Relaxed structures: Ba2YAg5S6

In Ba2YAg5S6, every Ag atom was replaced by K or Au. Each began in the structure of Ba2YAg5S6, and the atoms and the lattice relaxed within its symmetry.

Ba2YAg5S6 (C2/m), relaxed in PBEsol:
{"group": "C2/m", "cell": {"a": 13.702, "b": 4.134, "c": 10.962, "beta": 94.28}, "sites": [["Ag", "2a", 0, 0, 0], ["Ag", "4i", 0.0201, 0, 0.2573], ["Ag", "4i", 0.1446, 0.5, 0.9601], ["Ba", "4i", 0.248, 0.5, 0.294], ["S", "4i", 0.0856, 0.5, 0.7359], ["S", "4i", 0.1278, 0, 0.4541], ["S", "4i", 0.1595, 0, 0.1005], ["Y", "2d", 0, 0.5, 0.5]]}

Ba2YAg5S6 (C2/m), relaxed in r2SCAN:
{"group": "C2/m", "cell": {"a": 13.947, "b": 4.183, "c": 11.219, "beta": 95.13}, "sites": [["Ag", "2a", 0, 0, 0], ["Ag", "4i", 0.0186, 0, 0.2521], ["Ag", "4i", 0.1441, 0.5, 0.9579], ["Ba", "4i", 0.2463, 0.5, 0.2964], ["S", "4i", 0.0873, 0.5, 0.7326], ["S", "4i", 0.1253, 0, 0.4527], ["S", "4i", 0.1586, 0, 0.1007], ["Y", "2d", 0, 0.5, 0.5]]}

Ba2YK5S6 (C2/m), unstable to distortion according to a learned potential, relaxed in r2SCAN:
{"group": "C2/m", "cell": {"a": 16.988, "b": 4.414, "c": 13.917, "beta": 112.17}, "sites": [["Ba", "4i", 0.1757, 0, 0.7458], ["K", "2a", 0, 0, 0], ["K", "4i", 0.1065, 0, 0.3098], ["K", "4i", 0.1574, 0.5, 0.9568], ["S", "4i", 0.0392, 0.5, 0.7243], ["S", "4i", 0.1099, 0, 0.5236], ["S", "4i", 0.189, 0, 0.1195], ["Y", "2d", 0, 0.5, 0.5]]}

Ba2YAu5S6 (C2/m), unstable to distortion according to a learned potential, relaxed in r2SCAN:
{"group": "C2/m", "cell": {"a": 14.379, "b": 4.269, "c": 10.821, "beta": 95.91}, "sites": [["Au", "2a", 0, 0, 0], ["Au", "4i", 0.0035, 0, 0.7271], ["Au", "4i", 0.1344, 0.5, 0.9738], ["Ba", "4i", 0.2408, 0.5, 0.286], ["S", "4i", 0.0952, 0.5, 0.7368], ["S", "4i", 0.1246, 0, 0.4466], ["S", "4i", 0.1571, 0, 0.0857], ["Y", "2d", 0, 0.5, 0.5]]}

Ba2YAu5S6 (C2/m), held on the lattice of Ba2YAg5S6, relaxed in PBEsol:
{"group": "C2/m", "cell": {"a": 13.702, "b": 4.134, "c": 10.962, "beta": 94.28}, "sites": [["Au", "2a", 0, 0, 0], ["Au", "4i", 0.0166, 0, 0.2683], ["Au", "4i", 0.1369, 0.5, 0.9589], ["Ba", "4i", 0.2453, 0.5, 0.2874], ["S", "4i", 0.0869, 0.5, 0.7385], ["S", "4i", 0.1304, 0, 0.454], ["S", "4i", 0.16, 0, 0.0947], ["Y", "2d", 0, 0.5, 0.5]]}

Ba2YAu5S6 (C2/m), held on the lattice of Ba2YAg5S6, relaxed in r2SCAN:
{"group": "C2/m", "cell": {"a": 13.947, "b": 4.183, "c": 11.219, "beta": 95.13}, "sites": [["Au", "2a", 0, 0, 0], ["Au", "4i", 0.0114, 0, 0.2702], ["Au", "4i", 0.1353, 0.5, 0.9574], ["Ba", "4i", 0.2417, 0.5, 0.2868], ["S", "4i", 0.0899, 0.5, 0.737], ["S", "4i", 0.128, 0, 0.4528], ["S", "4i", 0.1577, 0, 0.0935], ["Y", "2d", 0, 0.5, 0.5]]}
